Relaxed structures: Hf3ZrO8

One point defect at a time was put into Hf3ZrO8: O vacancy (site 1 of 3); O vacancy (site 3 of 3); Hf vacancy (site 2 of 2). The perfect cell has 36 atoms. Its lattice was held, and the atoms relaxed.

Hf3ZrO8 (C2/m), relaxed in HSE06:
{"group": "C2/m", "cell": {"a": 9.684, "b": 6.459, "c": 4.844, "beta": 90.06}, "sites": [["Hf", "2a", 0, 0, 0], ["Hf", "4f", 0.25, 0.25, 0.5], ["O", "4i", 0.1532, 0.5, 0.6937], ["O", "4i", 0.1535, 0, 0.6957], ["O", "8j", 0.0969, 0.2489, 0.1952], ["Zr", "2b", 0, 0.5, 0]]}

A neutral O vacancy (site 1 of 3) in Hf3ZrO8 (C2/m), 36-atom cell, relaxed in HSE06:
35
Lattice="-4.8397 -3.2296 4.8413 4.8444 -3.2296 4.846 0.0023 6.4592 4.8436" pbc="T T T"
Hf -0.002 -0.004 0.022
O -1.504 0.015 3.382
O 0.94 -1.605 3.891
O 0.962 1.607 3.908
Hf 0.007 0.005 4.838
Zr 0.012 3.231 4.839
O -0.942 -1.601 5.774
O 3.882 -1.643 5.804
O -0.931 1.611 5.785
O -0.938 4.845 5.798
O -3.344 -3.225 6.328
O -3.361 -0.023 6.33
O 1.48 -0.006 6.332
O 1.498 3.224 6.323
O 1.458 -3.217 6.352
Hf -2.444 1.622 7.222
Hf 2.415 -4.837 7.275
Hf -2.373 -1.618 7.287
Hf 2.379 -1.616 7.301
Hf 2.438 1.614 7.264
O -1.461 -3.246 8.211
O -1.471 0.027 8.205
O 3.359 -0.011 8.204
O -1.49 3.226 8.192
O 3.371 3.222 8.209
O -3.903 1.621 8.732
O 0.959 1.623 8.736
O 0.944 -4.865 8.753
Zr 0.005 -3.257 9.706
Hf 0.012 0.013 9.661
Zr -0.009 3.234 9.676
O -0.906 -1.606 10.599
O -0.934 1.614 10.622
O 1.476 0.022 11.149
Hf -2.409 1.611 12.105

A neutral O vacancy (site 1 of 3) in Hf3ZrO8 (C2/m), 36-atom cell, relaxed in PBEsol:
35
Lattice="-4.8331 -3.2174 4.8324 4.8384 -3.2174 4.8377 0.0026 6.4349 4.835" pbc="T T T"
Hf 0.002 -0.007 0.025
O -1.504 0.019 3.383
O 0.939 -1.596 3.877
O 0.972 1.598 3.899
Hf 0.011 0.007 4.826
Zr 0.017 3.219 4.827
O -0.941 -1.588 5.766
O 3.869 -1.641 5.799
O -0.933 1.603 5.774
O -0.936 4.827 5.794
O -3.337 -3.208 6.315
O 1.448 -3.204 6.344
O -3.359 -0.036 6.321
O 1.474 -0.006 6.32
O 1.498 3.209 6.31
Hf -2.451 1.618 7.189
Hf 2.413 -4.818 7.265
Hf -2.35 -1.613 7.285
Hf 2.373 -1.611 7.286
Hf 2.439 1.609 7.255
O -1.454 -3.244 8.202
O -1.468 0.041 8.194
O 3.355 -0.015 8.192
O -1.491 3.209 8.174
O 3.37 3.211 8.2
O 0.949 -4.851 8.737
O -3.896 1.62 8.707
O 0.963 1.617 8.717
Hf 0.008 0.018 9.641
Zr 0.007 -3.253 9.696
Zr -0.015 3.222 9.655
O -0.904 -1.597 10.583
O -0.935 1.602 10.603
O 1.468 0.033 11.122
Hf -2.407 1.604 12.081

A neutral O vacancy (site 1 of 3) in Hf3ZrO8 (C2/m), 36-atom cell, relaxed in r2SCAN:
35
Lattice="-4.8419 -3.2296 4.8434 4.8475 -3.2296 4.849 0.0028 6.4593 4.8462" pbc="T T T"
Hf -0.002 -0.002 0.023
O -1.506 0.015 3.39
O 0.944 -1.6 3.89
O 0.967 1.602 3.906
Hf 0.008 0.005 4.84
Zr 0.013 3.231 4.842
O -0.946 -1.596 5.78
O 3.879 -1.647 5.812
O -0.934 1.606 5.792
O -0.941 4.85 5.805
O -3.346 -3.225 6.327
O -3.363 -0.024 6.335
O 1.479 -0.006 6.334
O 1.499 3.224 6.329
O 1.455 -3.218 6.361
Hf -2.445 1.622 7.225
Hf 2.417 -4.838 7.279
Hf -2.373 -1.618 7.291
Hf 2.384 -1.616 7.301
Hf 2.442 1.615 7.268
O -1.459 -3.247 8.212
O -1.471 0.028 8.213
O 3.36 -0.011 8.209
O -1.49 3.225 8.194
O 3.374 3.223 8.218
O -3.901 1.627 8.732
O 0.965 1.618 8.737
O 0.95 -4.871 8.754
Zr 0.013 -3.252 9.705
Hf 0.014 0.012 9.665
Zr -0.009 3.233 9.681
O -0.909 -1.601 10.608
O -0.937 1.606 10.63
O 1.478 0.023 11.15
Hf -2.41 1.611 12.11

A neutral O vacancy (site 3 of 3) in Hf3ZrO8 (C2/m), 36-atom cell, relaxed in HSE06:
35
Lattice="-4.8397 -3.2296 4.8413 4.8444 -3.2296 4.846 0.0023 6.4592 4.8436" pbc="T T T"
Hf -2.41 -1.616 2.424
Hf 2.421 -1.626 2.444
O -1.463 0.002 3.358
O 0.951 -1.633 3.906
O 0.958 1.624 3.89
Hf -4.83 -3.227 4.838
Hf 0.043 0.004 4.822
Zr 0.008 3.234 4.847
Zr -0.029 -3.236 4.892
O -0.943 -1.581 5.783
O 3.896 -1.614 5.774
O -0.928 1.604 5.777
O -0.925 4.859 5.793
O -3.326 -3.23 6.347
O 1.492 -3.232 6.331
O -3.367 0.012 6.324
O 1.482 -0.006 6.333
O 1.485 3.22 6.336
Hf -2.417 1.617 7.245
Hf -2.415 -1.588 7.251
Hf 2.429 -1.62 7.271
Hf 2.412 1.61 7.28
O -1.477 0.013 8.205
O 3.36 -0.004 8.212
O -1.482 3.232 8.211
O 3.375 3.215 8.218
O 0.939 -4.838 8.741
O 0.925 -1.625 8.73
O -3.889 1.63 8.745
O 0.934 1.612 8.755
Zr -0.042 -3.227 9.652
Hf -0.002 -0.006 9.679
O -0.958 -1.623 10.612
O -0.95 1.583 10.644
O 1.491 0.005 11.155

A neutral O vacancy (site 3 of 3) in Hf3ZrO8 (C2/m), 36-atom cell, relaxed in PBEsol:
35
Lattice="-4.8331 -3.2174 4.8324 4.8384 -3.2174 4.8377 0.0026 6.4349 4.835" pbc="T T T"
Hf -2.4 -1.611 2.423
O -1.45 0.002 3.352
O 0.953 -1.639 3.9
O 0.963 1.625 3.872
Hf 0.064 0.004 4.802
Zr 0.006 3.223 4.842
Zr -0.047 -3.227 4.916
O -0.951 -1.553 5.77
O 3.887 -1.61 5.763
O -0.925 1.59 5.766
O -0.922 4.847 5.788
O -3.32 -3.218 6.334
O 1.489 -3.222 6.324
O -3.369 0.016 6.308
O 1.481 -0.009 6.32
O 1.482 3.207 6.326
Hf -2.414 -1.574 7.229
Hf -2.408 1.615 7.229
Hf 2.432 -1.616 7.261
Hf 2.403 1.602 7.273
Hf 2.41 4.807 7.277
O -1.471 0.014 8.189
O 3.355 -0.004 8.201
O -1.479 3.218 8.203
O 3.374 3.2 8.207
O 0.944 -4.819 8.723
O 0.926 -1.621 8.707
O -3.878 1.626 8.724
O 0.931 1.611 8.74
Zr -0.041 -3.213 9.641
Hf 0.002 -0.007 9.656
Hf -4.817 3.22 9.658
O -0.965 -1.614 10.593
O -0.961 1.556 10.629
O 1.493 0.009 11.128

A neutral O vacancy (site 3 of 3) in Hf3ZrO8 (C2/m), 36-atom cell, relaxed in r2SCAN:
35
Lattice="-4.8419 -3.2296 4.8434 4.8475 -3.2296 4.849 0.0028 6.4593 4.8462" pbc="T T T"
Hf -2.408 -1.617 2.426
Hf 2.421 -1.627 2.447
O -1.462 0.002 3.364
O 0.956 -1.629 3.907
O 0.964 1.619 3.889
Hf -4.83 -3.228 4.84
Hf 0.045 0.004 4.825
Zr -0.032 -3.237 4.901
Zr 0.009 3.234 4.851
O -0.948 -1.573 5.788
O 3.895 -1.619 5.78
O -0.931 1.598 5.783
O -0.926 4.864 5.801
O -3.325 -3.231 6.348
O 1.493 -3.233 6.337
O -3.372 0.012 6.327
O 1.484 -0.007 6.333
O 1.487 3.22 6.343
Hf -2.419 1.617 7.247
Hf -2.419 -1.585 7.251
Hf 2.433 -1.62 7.276
Hf 2.413 1.61 7.286
O -1.477 0.014 8.212
O 3.364 -0.004 8.216
O -1.481 3.231 8.214
O 3.38 3.214 8.228
O 0.944 -4.843 8.741
O 0.928 -1.621 8.728
O -3.885 1.635 8.747
O 0.938 1.609 8.756
Zr -0.048 -3.226 9.65
Hf 0 -0.006 9.683
O -0.963 -1.618 10.619
O -0.954 1.574 10.653
O 1.494 0.006 11.155

A neutral Hf vacancy (site 2 of 2) in Hf3ZrO8 (C2/m), 36-atom cell, spin-polarized, relaxed in HSE06:
35
Lattice="-4.8397 -3.2296 4.8413 4.8444 -3.2296 4.846 0.0023 6.4592 4.8436" pbc="T T T"
Hf -2.43 -1.624 2.44
O -1.517 0.02 3.347
O 0.851 -1.616 3.926
O 0.915 1.691 3.921
Zr 0.025 -3.13 4.776
Hf 0.032 -0.014 4.758
Zr -0.174 3.232 4.751
Hf -4.697 -3.265 5.022
O 3.893 -1.663 5.777
O -0.917 -1.555 5.845
O -1.002 1.627 5.767
O -0.869 4.811 5.903
O 1.519 3.14 6.086
O 1.449 -3.298 6.313
O -3.275 -3.078 6.32
O 1.451 -0.016 6.293
O -3.388 0.03 6.389
Hf 2.367 -1.658 7.174
Hf -2.428 -1.613 7.241
Hf 2.374 1.579 7.193
Hf -2.423 1.635 7.268
O 3.293 -0.035 8.116
O 3.598 2.901 8.248
O -1.483 0.106 8.258
O -1.571 3.213 8.284
O -1.598 -2.956 8.583
O 0.926 -4.853 8.741
O 0.967 -1.645 8.726
O -4.003 1.642 8.677
O 0.94 1.654 8.653
Hf 0.043 -0.029 9.605
Zr 0.097 -3.292 9.739
O -0.966 -1.618 10.546
O -0.83 1.568 10.73
O 1.491 0.04 11.113

A neutral Hf vacancy (site 2 of 2) in Hf3ZrO8 (C2/m), 36-atom cell, spin-polarized, relaxed in PBEsol:
35
Lattice="-4.8331 -3.2174 4.8324 4.8384 -3.2174 4.8377 0.0026 6.4349 4.835" pbc="T T T"
Hf 0.008 0.001 0.014
O -1.485 -0.002 3.347
O 0.901 1.619 3.833
O 0.903 -1.65 3.934
Zr -0.019 -3.215 4.844
Hf 0.047 -0.018 4.774
Zr -0.043 3.235 4.791
O -0.947 -1.559 5.78
O 3.869 -1.631 5.765
O -0.961 1.587 5.758
O -0.974 4.848 5.758
O -3.382 -3.065 6.241
O 1.355 3.009 6.225
O 1.459 -3.227 6.332
O 1.464 -0.019 6.281
O -3.36 0.04 6.358
Hf -2.409 -1.661 7.243
Hf 2.387 -1.595 7.243
Hf -2.38 1.597 7.262
Hf 2.377 1.663 7.255
O 3.524 3.039 8.136
O -1.458 0.024 8.217
O 3.333 -0.029 8.16
O -1.475 3.235 8.179
O -1.455 -2.983 8.379
O 0.953 -4.83 8.721
O 0.964 -1.597 8.746
O -3.866 1.615 8.74
O 0.958 1.579 8.751
Zr 0.046 -3.241 9.703
Hf -0.035 0.017 9.715
O -0.945 -1.617 10.634
O -0.895 1.632 10.593
O 1.486 -0.012 11.15
Hf 2.415 1.608 12.079

A neutral Hf vacancy (site 2 of 2) in Hf3ZrO8 (C2/m), 36-atom cell, spin-polarized, relaxed in r2SCAN:
35
Lattice="-4.8419 -3.2296 4.8434 4.8475 -3.2296 4.849 0.0028 6.4593 4.8462" pbc="T T T"
Hf 0.12 -0.021 0.185
Hf -2.431 -1.618 2.459
O -1.506 0.027 3.35
O 0.866 -1.615 3.924
O 0.92 1.705 3.937
Zr 0.028 -3.142 4.781
Hf 0.04 -0.023 4.765
Zr -0.215 3.239 4.788
O 3.876 -1.663 5.763
O -0.92 -1.551 5.847
O -1.037 1.605 5.759
O -0.873 4.83 5.93
O 1.497 3.043 5.996
O 1.441 -3.302 6.333
O -3.294 -3.079 6.347
O 1.447 -0.008 6.296
O -3.403 0.019 6.408
Hf 2.369 -1.641 7.178
Hf 2.38 1.615 7.186
Hf -2.408 -1.621 7.257
Hf -2.437 1.628 7.262
O 3.309 -0.039 8.098
O -1.477 0.12 8.26
O 3.637 2.849 8.255
O -1.571 3.203 8.288
O -1.584 -2.907 8.61
O 0.985 -1.633 8.73
O -4.015 1.655 8.68
O 0.957 1.655 8.661
O 0.939 -4.871 8.754
Hf 0.055 -0.011 9.602
Zr 0.099 -3.287 9.726
O -0.935 -1.611 10.562
O -0.836 1.556 10.726
O 1.498 0.051 11.113
